Orthorhombic V2CuSi from first principles

This crystal was built from V2FeGa (Ama2) by replacing Fe by Cu, then replacing Ga by Si.

How was it computed?
We optimised the atoms and lattice with plane-wave r2SCAN in VASP, keeping the symmetry. We then ran RPA@r2SCAN (VASP) on the result. For comparison we relaxed it with PBEsol (GPAW).

Computing times, on virtual CPUs of a shared Intel Xeon server
Method | k-points | One run
r2SCAN (VASP) | 9×8×8 | not given
r2SCAN (GPAW) | 9×8×8 | 5.1 min on 8 CPUs
PBEsol (GPAW) | 9×8×8 | 92 s on 8 CPUs
RPA@r2SCAN (VASP) | n/a | not given
PBEsol+DMFT (w2dynamics) | 10×8×8 | not given
One run is the wall time to compute the 8-atom cell from scratch, at fixed geometry with those k-points, plus any analysis of its bands, orbitals and charges, which differs between methods. The RPA's time for a cell covers about twenty starts of its program, on the primitive cell and several k-meshes, which count as one run. DMFT's k-points and times are for primitive cells, which can have fewer atoms, and one run covers its bands and all the iterations of its loop.

The RPA's numerical error is about 5 meV per atom in a crystal with a clear gap and 15 in one without, or at times three times that, so it doesn't resolve smaller differences. The density of states is a broadened average over interpolated bands, and can be 20% or more from the value at the Fermi level itself.

Where are the atoms?
The crystal is orthorhombic (Ama2). Its primitive cell in JSON:
{"lattice_angstrom": [[4.4321, 0.0, 0.0], [0.0, 3.3486, 3.4087], [0.0, -3.3486, 3.4087]], "species": ["V", "V", "V", "V", "Cu", "Cu", "Si", "Si"], "fractional": [[0.0, 0.0005, 0.0005], [0.5, 0.0005, 0.0005], [0.25, 0.4723, 0.2569], [0.75, 0.2569, 0.4723], [0.25, 0.5057, 0.7526], [0.75, 0.7526, 0.5057], [0.25, 0.9854, 0.4963], [0.75, 0.4963, 0.9854]]}

What does the calculation predict?
Property | r2SCAN | PBEsol | RPA@r2SCAN
Formation energy (eV/atom) | −0.151 | −0.174 | −0.097
Volume per atom (Å³) | 12.65 | 12.57 | n/a
Density of states at E_F (states/eV per atom) | 0.77 | 0.86 | n/a

It has no band gap in r2SCAN, and the states at the Fermi level are mainly V d. The machine-learned potential SevenNet-0 has no result, as it relaxes the crystal to another structure. Dynamical mean-field theory (PBEsol+DMFT in w2dynamics; U = 4.9 eV and J = 0.64 eV on V d) describes the paramagnet at 600 K. Such results depend on U and J. The paramagnet is a Fermi liquid. It has a mass enhancement of 1.3 and no large unscreened d moment.